Nb3TiO8 (Cmmm)

The starting structure is that of NbO2 (P4_2/mnm), with 1/4 of the Nb replaced by Ti in one ordered arrangement.

The DFT code relaxed the cell in PBE, with the DFT code's soft PAW datasets, plane waves to 420 eV, Gaussian smearing of 0.1 eV. A copy was also relaxed with the machine-learned potential MACE-MPA-0 and r2SCAN.

Computing times, on virtual CPUs of a shared Intel Xeon (Granite Rapids) server
Method | k-points | One run
PBE | 6×6×5 | 40 s on 1 CPU
r2SCAN | 6×6×5 | 31 s on 1 CPU
MACE-MPA-0 | n/a | under 1 s on 1 CPU
One run is the wall time to compute the 12-atom cell from scratch, at fixed geometry with those k-points, plus any analysis of its bands, orbitals and charges, which differs between methods.

The density of states is a broadened average over interpolated bands, and can be 20% or more from the value at the Fermi level itself. PBE: This metal's phonons change too much with the k-mesh or smearing to give.

{"space_group": "Cmmm (No. 65)", "abc_angstrom": [6.818, 6.908, 5.947], "angles": [90, 90, 90], "sites": [["O", "8o", 0.2974, 0, 0.2485], ["O", "4i", 0, 0.2059, 0], ["O", "4j", 0, 0.2157, 0.5], ["Ti", "2c", 0, 0.5, 0.5], ["Nb", "2b", 0, 0.5, 0], ["Nb", "4k", 0, 0, 0.2652]]}

At 0 K, PBE finds it unstable, with imaginary vibration at the zone centre (down to 77i cm⁻¹).

Formation energy (eV/atom): PBE gives −2.639, MACE-MPA-0 gives −2.747, r2SCAN gives −2.900
Volume per atom (Å³): PBE gives 11.67, MACE-MPA-0 gives 11.85, r2SCAN gives 11.46
Bulk modulus (GPa): PBE gives 229, MACE-MPA-0 gives 229, r2SCAN gives 255
Density of states within 0.4 eV of E_F (states/eV per atom): PBE gives 0.52, r2SCAN gives 0.37
Shear modulus (GPa): PBE gives 96, MACE-MPA-0 gives 82, r2SCAN gives 107

It has no band gap in PBE, and the states at the Fermi level are mainly Nb d and Ti d.